Nb3Cu (P4/nmm)

The starting structure is a calculated one from the Alexandria database (agm005543040).

How was it computed?
We optimised the atoms and lattice with plane-wave r2SCAN in our DFT code, keeping the symmetry. For comparison we relaxed it with the hybrid HSE06 (our DFT code), PBEsol (our DFT code) and the machine-learned potential PET-OMat-S.

Computing times, on virtual CPUs of a shared AMD EPYC server
Method | k-points | One run
r2SCAN (our DFT code) | 11×11×3 | 50 s on 1 CPU
r2SCAN (GPAW) | 11×11×3 | not given
PBEsol (our DFT code) | 11×11×3 | 31 s on 1 CPU
MGGAC (VASP) | 11×11×3 | not given
r2SCAN (our DFT code, second run) | 11×11×3 | 29 s on 1 CPU
HSE06 (our DFT code) | 9×9×3 | 46 s on 6 CPUs
HSE12 (our DFT code) | 9×9×3 | 48 s on 6 CPUs
PET-OMat-S | n/a | under 1 s on 1 CPU
One run is the wall time to compute the 8-atom cell from scratch, at fixed geometry with those k-points, plus any analysis of its bands, orbitals and charges, which differs between methods.

HSE06 tends to make a metal's bands too wide and its moments too large, so a GGA is often nearer to measurement. The density of states is a broadened average over interpolated bands, and can be 20% or more from the value at the Fermi level itself.

What does the calculation predict?
Property | r2SCAN | HSE06 | PBEsol | PET-OMat-S
Formation energy (eV/atom) | 0.023 | 0.031 | 0.024 | 0.039
Volume per atom (Å³) | 16.56 | 16.52 | 16.15 | 16.88
Bulk modulus (GPa) | n/a | n/a | 179 | 161
Density of states at E_F (states/eV per atom) | 0.85 | 0.67 | 0.88 | n/a
Highest phonon at Γ (cm⁻¹) | n/a | n/a | 234 | 225

It has no band gap in r2SCAN, and the states at the Fermi level are mainly Nb d. It has none in HSE06 or HSE12 either.

What is known of its stability?
At 0 K, PBEsol finds no imaginary vibration at the zone centre. In r2SCAN it is unstable against its elements.

Where are the atoms?
{"space_group": "P4/nmm (No. 129, origin choice 1)", "abc_angstrom": [3.284, 3.284, 12.282], "angles": [90, 90, 90], "sites": [["Cu", "2c", 0, 0.5, 0.4503], ["Nb", "2c", 0.5, 0, 0.0713], ["Nb", "2c", 0.5, 0, 0.3322], ["Nb", "2c", 0, 0.5, 0.2028]]}